Crystal record: In2H2SeS (P-1)

In2H2SeS was derived from InHSe (P-1) by making a 2 + 2 superlattice of Se and S (001) planes (on the ordered crystal's own axes).

How was it computed?
The geometry is from HSE06+D3 (VASP, 520 eV cutoff) under symmetry constraints. Values from r2SCAN+D3(BJ) (VASP) and the machine-learned potential PET-OMAD-S+D3(BJ) follow a separate relaxation.

Computing times, on virtual CPUs of a shared Intel Xeon server
Method | k-points | One run
HSE06+D3 (VASP) | 4×4×1 | not given
r2SCAN+D3(BJ) (VASP) | 7×7×1 | not given
rSCAN (GPAW) | 7×7×1 | 7.7 min on 6 CPUs
TASK (GPAW) | 7×7×1 | 21 min on 4 CPUs
mBEEF (VASP) | 7×7×1 | not given
PET-OMAD-S+D3(BJ) | n/a | under 1 s on 1 CPU
One run is the wall time to compute the 12-atom cell from scratch, at fixed geometry with those k-points, plus any analysis of its bands, orbitals and charges, which differs between methods. Semilocal runs correct the energies, forces and stresses of HSE06+D3 (VASP) for a coarse k-mesh, and a single run's time leaves them out.

The relaxed crystal lies within 0.1 Å of the higher symmetry C2/m. In a test of crystals so near a higher symmetry, about one in twenty had stopped over 1 meV per atom short of its minimum. The formation energy's elemental references include the S8 molecule. HSE06+D3 (VASP): In tests on layered crystals, this functional mostly had a layer's own lattice within 1%, but put the layers 2 to 3% too far apart. The HSE06+D3 k-mesh is coarse, which can put its gap about 0.05 eV off.

Where are the atoms?
data_In2H2SeS
_symmetry_space_group_name_H-M 'P-1'
_symmetry_Int_Tables_number 2
_cell_length_a 3.952
_cell_length_b 3.952
_cell_length_c 21.202
_cell_angle_alpha 90.06
_cell_angle_beta 90.82
_cell_angle_gamma 119.99
loop_
_atom_site_label
_atom_site_fract_x
_atom_site_fract_y
_atom_site_fract_z
H1 0.1075 0.5504 0.0031
H2 0.1086 0.5521 0.5018
S1 0.3501 0.1759 0.3746
Se1 0.3418 0.1712 0.8703
In1 0.0111 0.5061 0.3223
In2 0.0019 0.5009 0.8092

What does the calculation predict?
Property | HSE06+D3 | r2SCAN+D3(BJ) | PET-OMAD-S+D3(BJ)
Band gap (eV) | 2.31 | 1.90 | n/a
Formation energy (eV/atom) | n/a | −0.450 | −0.311
Volume per atom (Å³) | 23.89 | 23.29 | 20.83
Bulk modulus (GPa) | n/a | n/a | 19

In HSE06+D3 the gap is direct in this ordered cell; the valence edge is mainly S p and Se p. LDA in the program GPAW disagrees on the band gap, giving 1.25 eV. The hybrid RS-DDH in the program VASP has no result, as it needs a permittivity, and no sound one was reached.

What is known of its stability?
At 0 K, PET-OMAD-S+D3(BJ) finds no imaginary vibration in a supercell of 48 atoms.